Crystal record: Ga5AlAs4Sb2 (P3m1)

The starting structure is that of GaAs (P6_3mc), with 1/3 of the As replaced by Sb and 1/6 of the Ga replaced by Al in one ordered arrangement.

r2SCAN: meta-GGA DFT (our DFT code), gave the structure
HSE06: hybrid DFT (VASP), at the r2SCAN geometry

Computing times, on virtual CPUs of a shared AMD EPYC server
Method | k-points | One run
r2SCAN (our DFT code) | 7×7×1 | 69 s on 1 CPU
HLE17 (VASP) | 7×7×1 | not given
revTPSS (VASP) | 7×7×1 | not given
HSE06 (VASP) | 8×8×1 | not given
CAM-B3LYP (VASP) | 4×4×1 | not given
CAM-B3LYP+SOC (our DFT code) | 4×4×1 | 6.2 min on 8 CPUs
One run is the wall time to compute the 12-atom cell from scratch, at fixed geometry with those k-points, plus any analysis of its bands, orbitals and charges, which differs between methods. HSE06 (VASP) takes its exact exchange from every second k-point along each axis. Semilocal runs correct the energies, forces and stresses of CAM-B3LYP (VASP) and CAM-B3LYP+SOC (our DFT code) for a coarse k-mesh, and a single run's time leaves them out.

Spin-orbit coupling is left out of the properties listed below, though the crystal holds Sb. For the thermal conductivity, force constants were fitted to randomly displaced supercells, with k-meshes of their own, for the phonons' Boltzmann equation with three-phonon, four-phonon and isotope scattering. The crystal is perfect, ordered and at its 0 K volume, and conduction and scattering by electrons are left out. With r2SCAN or PBEsol, half of about 90 measured crystals came within a fifth and nine in ten within a factor of 2, not counting the softest and most anharmonic, for which no value is given. Where a gap was too narrow for Born charges, long-range dipole forces are left out, which in tests changed a value by up to about 10%. A random alloy can conduct several times less than an ordered one, and tens of times less if its masses differ widely. A learned potential lacks long-range dipole forces, and is typically 10 to 25% from DFT.

The crystal is trigonal (P3m1). Its primitive cell in fractional coordinates:
a, b, c = 4.107, 4.107, 20.351 Å; α, β, γ = 90°, 90°, 120°
Al 0 0 0.8292
Ga 0.6667 0.3333 0.3302
Ga 0 0 0.1699
Ga 0.6667 0.3333 0.6703
Ga 0 0 0.4904
Ga 0.6667 0.3333 0.0106
As 0.6667 0.3333 0.1312
As 0 0 0.2914
As 0.6667 0.3333 0.4518
As 0.6667 0.3333 0.7914
Sb 0 0 0.621
Sb 0 0 0.9606

At 0 K, r2SCAN finds no imaginary vibration at the zone centre.

Band gap (eV): r2SCAN gives 0.04, HSE06 gives 0.38
Formation energy (eV/atom): r2SCAN gives −0.357
Volume per atom (Å³): r2SCAN gives 24.78
Mean lattice thermal conductivity at 300 K (W/(m K)): r2SCAN gives 22.8

The r2SCAN gap is so narrow that the bands may be crossed or inverted. CAM-B3LYP typically makes a semiconductor's gap 2.5 eV too wide. The hybrid CAM-B3LYP in the program VASP disagrees on the band gap, giving 2.90 eV. CAM-B3LYP typically makes a semiconductor's gap 2.5 eV too wide. The hybrid CAM-B3LYP+SOC in our DFT code disagrees on the band gap, giving 2.52 eV.